Relaxed structures: Fe2CoNi5

One point defect at a time was put into Fe2CoNi5: Ni vacancy (site 2 of 3); Ni vacancy (site 3 of 3). The perfect cell has 32 atoms. Its lattice was held, and the atoms relaxed.

Fe2CoNi5 (Pbam), spin-polarized, relaxed in r2SCAN:
{"group": "Pbam", "cell": {"a": 4.98, "b": 9.969, "c": 3.497}, "sites": [["Co", "2b", 0, 0, 0.5], ["Fe", "4g", 0.2425, 0.1231, 0], ["Ni", "2d", 0, 0.5, 0.5], ["Ni", "4g", 0.2426, 0.3737, 0], ["Ni", "4h", 0.0081, 0.7498, 0.5]]}

Fe2CoNi5 (Pbam), spin-polarized, relaxed in PBEsol:
{"group": "Pbam", "cell": {"a": 4.945, "b": 9.881, "c": 3.469}, "sites": [["Co", "2b", 0, 0, 0.5], ["Fe", "4g", 0.2436, 0.1236, 0], ["Ni", "2d", 0, 0.5, 0.5], ["Ni", "4g", 0.2451, 0.3747, 0], ["Ni", "4h", 0.0072, 0.7505, 0.5]]}

A neutral Ni vacancy (site 2 of 3) in Fe2CoNi5 (Pbam), 32-atom cell, spin-polarized, relaxed in r2SCAN:
31
Lattice="-4.9796 0 -3.4965 4.9796 0 -3.4965 0 -9.9694 0" pbc="T T T"
Co 0.007 -9.964 -5.251
Co 2.463 -5.016 -5.258
Ni -2.488 -9.965 -5.241
Ni -0.026 -7.461 -5.238
Ni 2.464 -7.466 -5.239
Ni -0.004 -4.984 -5.235
Ni -2.459 -2.504 -5.241
Ni 0.033 -2.497 -5.242
Fe -3.763 -8.678 -3.497
Ni -1.286 -8.701 -3.497
Fe 1.22 -8.74 -3.497
Ni 3.72 -8.696 -3.497
Ni 1.2 -6.254 -3.497
Fe -1.31 -6.225 -3.497
Fe 3.765 -6.211 -3.497
Fe -3.725 -3.797 -3.497
Fe 1.276 -3.758 -3.497
Ni -1.227 -3.732 -3.497
Ni 3.768 -3.738 -3.497
Ni -3.701 -1.259 -3.497
Ni 1.282 -1.26 -3.497
Fe -1.206 -1.225 -3.497
Fe 3.766 -1.229 -3.497
Ni -2.488 -9.965 -1.752
Ni -0.026 -7.461 -1.755
Ni 2.464 -7.466 -1.754
Ni -0.004 -4.984 -1.758
Ni -2.459 -2.504 -1.752
Ni 0.033 -2.497 -1.751
Co 0.007 -9.964 -1.742
Co 2.463 -5.016 -1.735

A neutral Ni vacancy (site 2 of 3) in Fe2CoNi5 (Pbam), 32-atom cell, spin-polarized, relaxed in PBEsol:
31
Lattice="-4.9448 0 -3.4687 4.9448 0 -3.4687 0 -9.8811 0" pbc="T T T"
Ni -2.473 -9.875 -5.2
Co 0.002 -9.877 -5.206
Ni -0.026 -7.4 -5.199
Ni 2.437 -7.391 -5.203
Ni 0.007 -4.95 -5.199
Co 2.466 -4.955 -5.197
Ni -2.446 -2.481 -5.199
Ni 0.034 -2.471 -5.207
Fe 1.209 -8.657 -3.469
Fe -3.738 -8.6 -3.469
Ni -1.268 -8.631 -3.469
Ni 3.698 -8.633 -3.469
Fe -1.326 -6.16 -3.469
Ni 1.212 -6.18 -3.469
Fe 3.743 -6.167 -3.469
Fe -3.682 -3.794 -3.469
Ni -1.223 -3.71 -3.469
Fe 1.263 -3.714 -3.469
Ni 3.736 -3.72 -3.469
Ni -3.686 -1.236 -3.469
Fe -1.201 -1.221 -3.469
Ni 1.258 -1.236 -3.469
Fe 3.735 -1.224 -3.469
Ni -2.473 -9.875 -1.737
Co 0.002 -9.877 -1.731
Ni -0.026 -7.4 -1.738
Ni 2.437 -7.391 -1.734
Ni 0.007 -4.95 -1.739
Co 2.466 -4.955 -1.74
Ni -2.446 -2.481 -1.738
Ni 0.034 -2.471 -1.73

A neutral Ni vacancy (site 3 of 3) in Fe2CoNi5 (Pbam), 32-atom cell, spin-polarized, relaxed in r2SCAN:
31
Lattice="-4.9796 0 -3.4965 4.9796 0 -3.4965 0 -9.9694 0" pbc="T T T"
Ni -0.033 -7.482 -5.245
Ni 2.457 -7.476 -5.245
Ni -0.004 -4.994 -5.245
Co 2.488 -4.962 -5.245
Ni -2.466 -2.485 -5.245
Ni -2.488 -0.015 -5.245
Co 0.016 -0.037 -5.245
Fe -3.763 -8.74 -3.497
Ni -1.271 -8.725 -3.506
Fe 1.217 -8.74 -3.496
Ni 3.708 -8.725 -3.487
Ni -3.768 -6.239 -3.498
Fe -1.281 -6.206 -3.502
Ni 1.211 -6.239 -3.495
Fe 3.699 -6.206 -3.491
Ni -1.214 -3.719 -3.509
Fe 1.246 -3.721 -3.544
Ni 3.765 -3.719 -3.484
Ni -3.707 -1.256 -3.483
Fe -1.194 -1.268 -3.523
Ni 1.273 -1.256 -3.51
Fe 3.786 -1.268 -3.47
Fe -3.733 -3.721 -3.449
Ni -0.038 -7.473 -1.748
Ni 2.452 -7.483 -1.748
Ni -0.002 -4.981 -1.748
Co 2.489 -4.958 -1.748
Ni -2.442 -2.473 -1.748
Ni 0.04 -2.501 -1.748
Ni -2.476 -0.014 -1.748
Co -0.002 -0.002 -1.748

A neutral Ni vacancy (site 3 of 3) in Fe2CoNi5 (Pbam), 32-atom cell, spin-polarized, relaxed in PBEsol:
31
Lattice="-4.9448 0 -3.4687 4.9448 0 -3.4687 0 -9.8811 0" pbc="T T T"
Ni -0.031 -7.423 -5.203
Ni 2.443 -7.407 -5.203
Ni -0.021 -4.944 -5.203
Co 2.456 -4.923 -5.203
Ni -2.45 -2.48 -5.203
Ni -2.456 -0.012 -5.203
Co 0.024 -0.005 -5.203
Fe -3.729 -8.662 -3.475
Ni -1.25 -8.655 -3.467
Fe 1.216 -8.662 -3.462
Ni 3.695 -8.655 -3.47
Ni -3.736 -6.168 -3.468
Fe -1.273 -6.159 -3.47
Ni 1.208 -6.168 -3.469
Fe 3.672 -6.159 -3.468
Ni -1.23 -3.701 -3.477
Fe 1.22 -3.678 -3.523
Ni 3.715 -3.701 -3.46
Fe -1.166 -1.264 -3.522
Ni -3.676 -1.242 -3.455
Ni 1.269 -1.242 -3.483
Fe -3.724 -3.678 -3.415
Fe 3.779 -1.264 -3.416
Ni -0.031 -7.414 -1.734
Ni 2.438 -7.402 -1.734
Ni -0.008 -4.934 -1.734
Co 2.456 -4.913 -1.734
Ni -2.431 -2.457 -1.734
Ni 0.033 -2.467 -1.734
Ni -2.455 -0.022 -1.734
Co 0.009 -0.008 -1.734
